Relaxed structures: Sc2O2Se

In Sc2O2Se, one Se atom in 5 was replaced by Cl or I. All runs used one cell of 25 atoms, in which the atoms and the lattice relaxed.

Sc2O2Se (I4/mmm), relaxed in r2SCAN:
{"group": "I4/mmm", "cell": {"a": 3.609, "c": 11.332}, "sites": [["O", "4d", 0, 0.5, 0.25], ["Sc", "4e", 0, 0, 0.3394], ["Se", "2a", 0, 0, 0]]}

Sc2O2Se (I4/mmm), relaxed in r2SCAN+SOC:
{"group": "I4/mmm", "cell": {"a": 3.609, "c": 11.331}, "sites": [["O", "4d", 0, 0.5, 0.25], ["Sc", "4e", 0, 0, 0.3394], ["Se", "2a", 0, 0, 0]]}

Cl substituting for Se in Sc2O2Se (I4/mmm), 1 in 5, relaxed in r2SCAN:
{"group": "I4/m", "cell": {"a": 8.105, "c": 11.227}, "sites": [["Cl", "2a", 0, 0, 0], ["O", "4d", 0, 0.5, 0.25], ["O", "16i", 0.0983, 0.8005, 0.2467], ["Sc", "4e", 0, 0, 0.3374], ["Sc", "16i", 0.1036, 0.3036, 0.1608], ["Se", "8h", 0.1148, 0.3011, 0.5]]}

Cl substituting for Se in Sc2O2Se (I4/mmm), 1 in 5, relaxed in PBEsol:
{"group": "I4/m", "cell": {"a": 8.044, "c": 11.111}, "sites": [["Cl", "2a", 0, 0, 0], ["O", "4d", 0, 0.5, 0.25], ["O", "16i", 0.0984, 0.8003, 0.2457], ["Sc", "4e", 0, 0, 0.3376], ["Sc", "16i", 0.1042, 0.3042, 0.1597], ["Se", "8h", 0.1104, 0.2999, 0.5]]}

Cl substituting for Se in Sc2O2Se (I4/mmm), 1 in 5, relaxed in r2SCAN+SOC:
{"group": "I4/m", "cell": {"a": 8.107, "c": 11.227}, "sites": [["Cl", "2a", 0, 0, 0], ["O", "4d", 0, 0.5, 0.25], ["O", "16i", 0.0983, 0.8005, 0.2467], ["Sc", "4e", 0, 0, 0.3374], ["Sc", "16i", 0.1036, 0.3036, 0.1608], ["Se", "8h", 0.1149, 0.3011, 0.5]]}

I substituting for Se in Sc2O2Se (I4/mmm), 1 in 5, relaxed in r2SCAN:
{"group": "I4/m", "cell": {"a": 8.159, "c": 11.322}, "sites": [["I", "2a", 0, 0, 0], ["O", "4d", 0, 0.5, 0.25], ["O", "16i", 0.0983, 0.8, 0.245], ["Sc", "4e", 0, 0, 0.3362], ["Sc", "16i", 0.1064, 0.3069, 0.162], ["Se", "8h", 0.0961, 0.2966, 0.5]]}

I substituting for Se in Sc2O2Se (I4/mmm), 1 in 5, relaxed in PBEsol:
{"group": "I4/m", "cell": {"a": 8.096, "c": 11.208}, "sites": [["I", "2a", 0, 0, 0], ["O", "4d", 0, 0.5, 0.25], ["O", "16i", 0.0982, 0.8, 0.2447], ["Sc", "4e", 0, 0, 0.337], ["Sc", "16i", 0.1065, 0.3068, 0.1611], ["Se", "8h", 0.0964, 0.296, 0.5]]}

I substituting for Se in Sc2O2Se (I4/mmm), 1 in 5, relaxed in r2SCAN+SOC:
{"group": "I4/m", "cell": {"a": 8.159, "c": 11.322}, "sites": [["I", "2a", 0, 0, 0], ["O", "4d", 0, 0.5, 0.25], ["O", "16i", 0.0983, 0.8, 0.245], ["Sc", "4e", 0, 0, 0.3362], ["Sc", "16i", 0.1064, 0.307, 0.162], ["Se", "8h", 0.0963, 0.2966, 0.5]]}
